Relaxed structures: ZrN

Superlattices of ZrN and ScN were built with (110) interfaces. Each has n planes of Zr and then n of Sc, and n was varied. Each stands free: its atoms and lattice relaxed, so the two kinds of layer share one in-plane lattice. The two pure crystals are given unstrained, in the same structure.

ZrScN2 (P4/mmm), 1 + 1 superlattice, relaxed in PBEsol:
{"group": "P4/mmm", "cell": {"a": 3.189, "c": 4.5}, "sites": [["N", "1a", 0, 0, 0], ["N", "1d", 0.5, 0.5, 0.5], ["Sc", "1b", 0, 0, 0.5], ["Zr", "1c", 0.5, 0.5, 0]]}

ZrScN2 (P4/mmm), 1 + 1 superlattice, relaxed in r2SCAN:
{"group": "P4/mmm", "cell": {"a": 3.213, "c": 4.532}, "sites": [["N", "1a", 0, 0, 0], ["N", "1d", 0.5, 0.5, 0.5], ["Sc", "1b", 0, 0, 0.5], ["Zr", "1c", 0.5, 0.5, 0]]}

ZrScN2 (Pmmn), 2 + 2 superlattice, relaxed in r2SCAN:
{"group": "Pmmn", "origin": 2, "cell": {"a": 3.21, "b": 4.541, "c": 6.42}, "sites": [["N", "2a", 0.25, 0.25, 0.1248], ["N", "2a", 0.25, 0.25, 0.6281], ["Sc", "2b", 0.25, 0.75, 0.1222], ["Zr", "2b", 0.25, 0.75, 0.6266]]}
